Relaxed structures: IrGa

One point defect at a time was put into IrGa: Ga-on-Ir antisite; C interstitial. The perfect cell has 32 atoms. Its lattice was held, and the atoms relaxed.

A neutral Ga-on-Ir antisite in IrGa (Pm-3m), 32-atom cell, relaxed in PBEsol (VASP):
{"group": "Fm-3m", "cell": {"a": 12.088}, "sites": [["Ga", "4a", 0, 0, 0], ["Ga", "32f", 0.124, 0.124, 0.376], ["Ga", "32f", 0.1267, 0.1267, 0.1267], ["Ir", "4b", 0, 0, 0.5], ["Ir", "8c", 0.25, 0.25, 0.25], ["Ir", "24d", 0, 0.25, 0.25], ["Ir", "24e", 0, 0, 0.2477]]}

A neutral C interstitial in IrGa (Pm-3m), 32-atom cell, relaxed in PBEsol (VASP):
{"group": "Fmm2", "cell": {"a": 12.088, "b": 12.088, "c": 12.088}, "sites": [["C", "4a", 0, 0, 0.6683], ["Ga", "8c", 0, 0.1197, 0.8684], ["Ga", "8c", 0, 0.1222, 0.1262], ["Ga", "8c", 0, 0.1235, 0.379], ["Ga", "8c", 0, 0.1505, 0.62], ["Ga", "16e", 0.2457, 0.1224, 0.3777], ["Ga", "16e", 0.2462, 0.128, 0.1254], ["Ir", "8d", 0.1186, 0, 0.2527], ["Ir", "8d", 0.1229, 0, 0], ["Ir", "8d", 0.1306, 0, 0.5068], ["Ir", "8d", 0.1464, 0, 0.7501], ["Ir", "16e", 0.1262, 0.2462, 0.9968], ["Ir", "16e", 0.1265, 0.2497, 0.2533]]}
